Relaxed structures: CaMg2La

One point defect at a time was put into CaMg2La: Mg vacancy; Ca vacancy; Mg-on-Ca antisite. The perfect cell has 32 atoms. Its lattice was held, and the atoms relaxed.

CaMg2La (Fm-3m), relaxed in r2SCAN:
{"group": "Fm-3m", "cell": {"a": 7.955}, "sites": [["Ca", "4a", 0, 0, 0], ["La", "4b", 0, 0, 0.5], ["Mg", "8c", 0.25, 0.25, 0.25]]}

A neutral Mg vacancy in CaMg2La (Fm-3m), 32-atom cell, relaxed in r2SCAN:
{"group": "F-43m", "cell": {"a": 15.91}, "sites": [["Ca", "16e", 0.1219, 0.1219, 0.1219], ["Ca", "16e", 0.1255, 0.1255, 0.6255], ["La", "16e", 0.1265, 0.1265, 0.3735], ["La", "16e", 0.1271, 0.1271, 0.8729], ["Mg", "4b", 0, 0, 0.5], ["Mg", "4c", 0.25, 0.25, 0.25], ["Mg", "4d", 0.25, 0.25, 0.75], ["Mg", "24f", 0, 0, 0.2552], ["Mg", "24g", 0.0004, 0.25, 0.25]]}

A neutral Mg vacancy in CaMg2La (Fm-3m), 32-atom cell, relaxed in PBEsol:
{"group": "F-43m", "cell": {"a": 15.675}, "sites": [["Ca", "16e", 0.1214, 0.1214, 0.1214], ["Ca", "16e", 0.1257, 0.1257, 0.6257], ["La", "16e", 0.1263, 0.1263, 0.3737], ["La", "16e", 0.1268, 0.1268, 0.8732], ["Mg", "4b", 0, 0, 0.5], ["Mg", "4c", 0.25, 0.25, 0.25], ["Mg", "4d", 0.25, 0.25, 0.75], ["Mg", "24f", 0, 0, 0.2551], ["Mg", "24g", 0.0004, 0.25, 0.25]]}

A neutral Ca vacancy in CaMg2La (Fm-3m), 32-atom cell, relaxed in r2SCAN:
{"group": "Fm-3m", "cell": {"a": 15.91}, "sites": [["Ca", "4b", 0, 0, 0.5], ["Ca", "24d", 0, 0.25, 0.25], ["La", "8c", 0.25, 0.25, 0.25], ["La", "24e", 0, 0, 0.2546], ["Mg", "32f", 0.1196, 0.1196, 0.1196], ["Mg", "32f", 0.1246, 0.1246, 0.3754]]}

A neutral Ca vacancy in CaMg2La (Fm-3m), 32-atom cell, relaxed in PBEsol:
{"group": "Fm-3m", "cell": {"a": 15.675}, "sites": [["Ca", "4b", 0, 0, 0.5], ["Ca", "24d", 0, 0.25, 0.25], ["La", "8c", 0.25, 0.25, 0.25], ["La", "24e", 0, 0, 0.2551], ["Mg", "32f", 0.1185, 0.1185, 0.1185], ["Mg", "32f", 0.1247, 0.1247, 0.3753]]}

A neutral Mg-on-Ca antisite in CaMg2La (Fm-3m), 32-atom cell, relaxed in r2SCAN:
{"group": "Fm-3m", "cell": {"a": 15.91}, "sites": [["Ca", "4b", 0, 0, 0.5], ["Ca", "24d", 0, 0.25, 0.25], ["La", "8c", 0.25, 0.25, 0.25], ["La", "24e", 0, 0, 0.2494], ["Mg", "4a", 0, 0, 0], ["Mg", "32f", 0.1209, 0.1209, 0.1209], ["Mg", "32f", 0.1239, 0.1239, 0.3761]]}

A neutral Mg-on-Ca antisite in CaMg2La (Fm-3m), 32-atom cell, relaxed in PBEsol:
{"group": "Fm-3m", "cell": {"a": 15.675}, "sites": [["Ca", "4b", 0, 0, 0.5], ["Ca", "24d", 0, 0.25, 0.25], ["La", "8c", 0.25, 0.25, 0.25], ["La", "24e", 0, 0, 0.2491], ["Mg", "4a", 0, 0, 0], ["Mg", "32f", 0.1216, 0.1216, 0.1216], ["Mg", "32f", 0.1241, 0.1241, 0.3759]]}
